Hexagonal Rb5FeP2 from first principles

The starting structure is that of K5AuP2 (P63/mmc), with Au replaced by Fe, and K replaced by Rb.

Method
VASP relaxed the atoms and the lattice in PBE, with PBE PAW potentials (P, Fe_pv, Rb_sv), a 520 eV cutoff, Gaussian smearing of 0.1 eV and 5×5×2 k-points along the computed cell's own vectors. The spins are collinear and spin–orbit coupling is left out, so no moment has an orbital part. An atom's moment is the part within a sphere round it, so the atoms' moments needn't add up to the cell's. In a test, such moments on V to Ni lay typically 0.2 to 0.4 μB from measured ordered moments. In a test, a search of spin orders like the one below ended with antiparallel spins for three in four known antiferromagnets, and with parallel ones for seven in eight ferromagnets.

Computing times, on virtual CPUs of a shared Intel Xeon server
Method | k-points | Work | Runs | Total CPU time
PBE (VASP) | 5×5×2 | 1 cell of 16 atoms, relaxed | 4 | 89 min
A total includes any relaxation, mostly from another method's geometry, and further runs for band edges, spin states, other properties or references, whose cells and meshes can differ.

The PBE formation energy is against the pure elements, each relaxed by the same method, and has no fitted corrections. In a test on known compounds, such values lay typically 0.05 eV per atom from measured enthalpies, and over 0.18 in one case of ten. It doesn't show whether the crystal is stable against other compounds.

Results
Property | Method and value
Net spin moment of the 16-atom cell | PBE gives 6.34 μB
Formation energy | PBE gives −0.092 eV/atom
Volume | PBE gives 37.63 Å³ per atom

In PBE the state given has parallel spins, and no gap or one of under 0.1 eV. Its spins started with sizes of 3 μB on Fe. The crystal was first relaxed from a start with parallel spins, and one other pattern of signs was then tried at that geometry. The first state is the one given. The other had antiparallel spins that cancel, and lay 6 meV per atom of Fe above it. So small a difference leaves the true order open. The relaxation kept the symmetry of the atoms and their starting spins. Any distortions of under 0.02 Å were then averaged out.

Structure
The crystal is hexagonal, P63/mmc (No. 194), with a = 6.041 Å, c = 19.050 Å. These and the sites are of the conventional cell, and the computed one has 16 atoms.

Element | Site | Position | Spin moment in PBE (μB)
P | 4f | 1/3, 2/3, 0.1315 | 0.02
Fe | 2c | 1/3, 2/3, 1/4 | 2.81
Rb | 4e | 0, 0, 0.1460 | 0.00
Rb | 2d | 2/3, 1/3, 1/4 | −0.01
Rb | 4f | 2/3, 1/3, 0.0494 | 0.01